Relaxed structures: SbTiNbO6

The amount of N in SbTiNbO6 was varied, by putting it in place of one O atom (site 4 of 6) in cells of 36 and 18 atoms. In each cell the atoms and the lattice relaxed.

SbTiNbO6 (P-1), relaxed in r2SCAN (VASP):
{"group": "P-1", "cell": {"a": 4.848, "b": 5.511, "c": 8.64, "alpha": 91.43, "beta": 106.26, "gamma": 90.94}, "sites": [["Nb", "2i", 0.4093, 0.1802, 0.3471], ["O", "2i", 0.0954, 0.9242, 0.2763], ["O", "2i", 0.1759, 0.4322, 0.2744], ["O", "2i", 0.2205, 0.6527, 0.5609], ["O", "2i", 0.3405, 0.1539, 0.5622], ["O", "2i", 0.35, 0.4172, 0.862], ["O", "2i", 0.4858, 0.0844, 0.1355], ["Sb", "2i", 0.3, 0.7438, 0.0019], ["Ti", "2i", 0.0705, 0.3251, 0.6516]]}

SbTiNbO6 (P-1), relaxed in PBEsol (VASP):
{"group": "P-1", "cell": {"a": 4.825, "b": 5.505, "c": 8.583, "alpha": 91.56, "beta": 106.18, "gamma": 90.82}, "sites": [["Nb", "2i", 0.4109, 0.1793, 0.3469], ["O", "2i", 0.1001, 0.9192, 0.2729], ["O", "2i", 0.1686, 0.4275, 0.2707], ["O", "2i", 0.2235, 0.6501, 0.5593], ["O", "2i", 0.336, 0.1503, 0.5615], ["O", "2i", 0.3503, 0.4182, 0.8613], ["O", "2i", 0.4886, 0.0831, 0.1365], ["Sb", "2i", 0.2939, 0.7436, 0.0026], ["Ti", "2i", 0.0702, 0.3255, 0.6529]]}

SbTiNbO6 (P-1), relaxed in LDA (SIESTA):
{"group": "P-1", "cell": {"a": 4.813, "b": 5.404, "c": 8.416, "alpha": 89.61, "beta": 73.69, "gamma": 89.26}, "sites": [["Nb", "2i", 0.4144, 0.8088, 0.6557], ["O", "2i", 0.0836, 0.0542, 0.732], ["O", "2i", 0.1795, 0.5438, 0.7367], ["O", "2i", 0.2149, 0.3511, 0.4408], ["O", "2i", 0.3444, 0.8507, 0.4367], ["O", "2i", 0.345, 0.5834, 0.139], ["O", "2i", 0.4831, 0.9155, 0.8642], ["Sb", "2i", 0.276, 0.2565, 0.9951], ["Ti", "2i", 0.0746, 0.6853, 0.3442]]}

N substituting for O (site 4 of 6) in SbTiNbO6 (P-1), 4.17% N, spin-polarized, relaxed in r2SCAN (VASP):
36
Lattice="4.7894 5.5206 -0.0005 4.9269 -5.5315 0.0068 -2.4386 0.2875 -8.3229" pbc="T T T"
Sb 3.905 -1.15 -8.288
O 0.404 -2.088 -7.195
O 5.284 -2.075 -7.165
O -0.436 0.717 -7.191
O 4.447 0.684 -7.188
O 2.205 -0.206 -6.06
O 2.653 -2.912 -5.967
O 7.073 -0.212 -5.986
O 2.581 2.59 -6.041
Nb 3.65 -4.344 -5.445
Ti 1.226 -1.591 -5.446
Ti 6.135 -1.622 -5.427
Nb 3.529 1.159 -5.439
O 5.186 -3.459 -4.654
O -0.282 -0.673 -4.677
O 4.577 -0.711 -4.671
O 5.093 2.043 -4.679
O 2.69 0.964 -3.654
O 2.105 3.73 -3.661
N 2.13 -1.806 -3.636
O 7.552 0.971 -3.632
Ti 6.057 1.932 -2.958
Nb 3.827 -0.835 -2.852
Ti 1.164 1.892 -2.892
Nb 3.642 4.639 -2.885
O 4.743 -2.297 -2.269
O 0.183 0.519 -2.303
O 4.668 3.264 -2.292
O 5.006 0.56 -2.239
O 2.029 2.328 -1.154
O 2.808 -0.456 -1.124
O 7.681 -0.449 -1.125
O 6.85 2.301 -1.131
Sb 1.46 -1.481 -0.027
Sb 3.377 1.373 -0.019
Sb 8.235 1.389 -0.004

N substituting for O (site 4 of 6) in SbTiNbO6 (P-1), 4.17% N, spin-polarized, relaxed in PBEsol (VASP):
36
Lattice="4.7557 5.5118 -0.01 4.9009 -5.5302 0.0245 -2.4309 0.3096 -8.2777" pbc="T T T"
Sb 3.846 -1.144 -8.226
O 0.397 -2.081 -7.135
O 5.244 -2.075 -7.107
O -0.429 0.718 -7.146
O 4.428 0.683 -7.133
O 2.22 -0.231 -6.055
O 7.056 -0.237 -5.969
O 2.531 2.569 -6.046
O 2.608 -2.928 -5.945
Nb 3.633 -4.342 -5.402
Ti 1.222 -1.584 -5.403
Ti 6.094 -1.623 -5.396
Nb 3.504 1.16 -5.414
O 5.135 -3.43 -4.6
O 4.566 -0.683 -4.636
O -0.261 -0.635 -4.64
O 5.032 2.067 -4.637
O 2.115 3.715 -3.662
N 2.14 -1.814 -3.622
O 2.635 0.944 -3.647
O 7.478 0.947 -3.616
Ti 1.152 1.912 -2.873
Ti 6.013 1.939 -2.933
Nb 3.611 4.656 -2.872
Nb 3.777 -0.826 -2.838
O 0.128 0.581 -2.258
O 4.694 3.323 -2.251
O 4.757 -2.24 -2.216
O 4.905 0.626 -2.205
O 2.031 2.332 -1.163
O 2.769 -0.455 -1.124
O 7.618 -0.448 -1.118
O 6.814 2.291 -1.129
Sb 1.422 -1.494 -0.008
Sb 3.391 1.357 -0.035
Sb 8.216 1.381 -0.001

N substituting for O (site 4 of 6) in SbTiNbO6 (P-1), 4.17% N, spin-polarized, relaxed in LDA (SIESTA):
36
Lattice="4.7487 5.4229 0.0924 4.8821 -5.431 -0.0597 -2.44 0.1615 -8.121" pbc="T T T"
Sb -1.111 -1.298 -8.116
Sb 3.732 -1.26 -8.054
O 0.417 -2.153 -7.037
O 5.236 -2.156 -6.992
O -0.459 0.583 -7.007
O 4.393 0.559 -6.975
O 2.135 -0.181 -5.983
O 2.648 -2.83 -5.935
O 6.967 -0.194 -5.883
O 2.589 2.577 -5.944
Nb 3.626 -4.291 -5.376
Ti 1.194 -1.585 -5.349
Ti 6.054 -1.623 -5.331
Nb 3.513 1.119 -5.299
O 5.151 -3.438 -4.562
O -0.306 -0.7 -4.576
O 4.514 -0.737 -4.574
O 5.052 1.973 -4.508
N 2.102 -1.838 -3.595
O 2.662 0.867 -3.539
O 7.489 0.876 -3.506
O 2.057 3.587 -3.527
Nb 3.73 -0.936 -2.782
Ti 1.156 1.775 -2.76
Ti 6 1.811 -2.797
Nb 3.575 4.466 -2.713
O 0.189 0.39 -2.174
O 4.657 -2.397 -2.14
O 4.968 0.439 -2.113
O 4.605 3.077 -2.088
O 2.768 -0.468 -1.112
O 7.609 -0.453 -1.084
O 2.005 2.273 -1.104
O 6.763 2.225 -1.049
Sb 3.473 1.332 -0.023
Sb 8.284 1.372 0.017

N substituting for O (site 4 of 6) in SbTiNbO6 (P-1), 8.33% N, spin-polarized, relaxed in r2SCAN (VASP):
18
Lattice="4.8692 -0.0023 0.0067 -0.0651 5.5424 -0.0192 -2.4194 -0.3074 8.3485" pbc="T T T"
O 2.01 0.402 1.138
O 2.795 3.145 1.125
O 0.164 2.326 2.345
O -0.286 5.053 2.282
Nb 1.137 0.876 2.871
Ti 3.626 3.65 2.872
O 2.096 4.551 3.646
O 2.675 1.749 3.663
O 0.262 0.674 4.685
N -0.337 3.424 4.679
Ti -1.208 1.65 5.377
Nb 1.344 4.43 5.48
O 2.573 0.294 6.095
O 2.32 3.007 6.055
O -0.397 1.996 7.2
O 0.319 4.767 7.198
Sb 0.955 1.059 8.341
Sb -1.006 3.735 8.322

N substituting for O (site 4 of 6) in SbTiNbO6 (P-1), 8.33% N, spin-polarized, relaxed in PBEsol (VASP):
18
Lattice="4.8348 -0.0134 0.0086 -0.0773 5.5364 -0.0405 -2.3984 -0.3339 8.3033" pbc="T T T"
O 2.005 0.369 1.14
O 2.769 3.107 1.121
O -0.271 5 2.223
O 0.134 2.282 2.299
Nb 1.127 0.846 2.845
Ti 3.593 3.611 2.85
O 2.09 4.552 3.612
O 2.632 1.748 3.653
O 0.227 0.622 4.643
N -0.306 3.385 4.627
Ti -1.2 1.648 5.341
Nb 1.31 4.419 5.428
O 2.382 3.063 6.039
O 2.476 0.357 6.087
O -0.375 1.956 7.144
O 0.291 4.724 7.135
Sb 0.985 1.008 8.287
Sb -1.033 3.672 8.272

N substituting for O (site 4 of 6) in SbTiNbO6 (P-1), 8.33% N, spin-polarized, relaxed in LDA (SIESTA):
18
Lattice="4.811 -0.0092 0.0198 -0.0725 5.4627 0.0318 -2.3675 -0.2231 8.1542" pbc="T T T"
Sb 1.281 3.949 0.069
O 1.991 0.37 1.133
O 2.791 3.081 1.157
O 0.2 2.405 2.232
O -0.308 5.075 2.207
Nb 1.148 0.931 2.807
Ti 3.579 3.654 2.838
O 2.662 1.793 3.619
O 2.073 4.554 3.599
O 0.26 0.667 4.58
N -0.308 3.401 4.578
Ti -1.181 1.653 5.307
Nb 1.283 4.365 5.401
O 2.516 0.34 6.023
O 2.336 2.989 6.037
O -0.369 2.008 7.048
O 0.299 4.748 7.071
Sb 1.087 1.088 8.145
